Computed properties of La2InSn3Al4 (Amm2)

La2InSn3Al4 was built from LaGa2Al2 (I4/mmm) by replacing 25% of the Ga by In in an ordered pattern, then replacing Ga by Sn.

How was it computed?
Our DFT code relaxed the cell in PBEsol, with our DFT code's soft PAW datasets, plane waves to 420 eV, Gaussian smearing of 0.1 eV. A copy was also relaxed with the hybrid HSE06 (our DFT code) and the machine-learned potential MACE-MPA-0.

Computing times, on virtual CPUs of a shared AMD EPYC server
Method | k-points | One run
PBEsol (our DFT code) | 5×6×6 | 49 s on 1 CPU
r2SCAN (our DFT code) | 5×6×6 | 51 s on 1 CPU
rMS-RPBEl (VASP) | 5×6×6 | not given
HSE06 (our DFT code) | 5×6×6 | 61 s on 6 CPUs
MACE-MPA-0 | n/a | under 1 s on 1 CPU
One run is the wall time to compute the 10-atom cell from scratch, at fixed geometry with those k-points, plus any analysis of its bands, orbitals and charges, which differs between methods.

A machine-learned potential finds that this structure, once disturbed, distorts and gains at least 27 meV per atom. HSE06 tends to make a metal's bands too wide and its moments too large, so a GGA is often nearer to measurement. The density of states is a broadened average over interpolated bands, and can be 20% or more from the value at the Fermi level itself.

What does the calculation predict?
Method | Formation energy (eV/atom) | Volume per atom (Å³) | Density of states at E_F (states/eV per atom) | Highest phonon at Γ (cm⁻¹)
PBEsol | −0.254 | 24.19 | 0.55 | 268
HSE06 | −0.259 | 24.81 | 0.45 | 267
MACE-MPA-0 | −0.225 | 26.51 | n/a | 245

It has no band gap in PBEsol. It has none in HSE06 either. With 7×7×7 k-points in place of 5×6×6, PBEsol gives a density of states at E_F of 0.50 states/eV per atom.

What is known of its stability?
At 0 K, PBEsol finds a vibration that is very soft or unstable.

Where are the atoms?
data_La2InSn3Al4
_symmetry_space_group_name_H-M 'Amm2'
_symmetry_Int_Tables_number 38
_cell_length_a 6.228
_cell_length_b 6.228
_cell_length_c 12.472
_cell_angle_alpha 90
_cell_angle_beta 90
_cell_angle_gamma 90
loop_
_atom_site_label
_atom_site_fract_x
_atom_site_fract_y
_atom_site_fract_z
Al1 0.2435 0.2449 0.251
In1 0 0 0.3858
Sn1 0.5 0 0.8795
Sn2 0.5 0 0.1153
Sn3 0 0 0.6142
La1 0 0 0.9961
La2 0.5 0 0.5052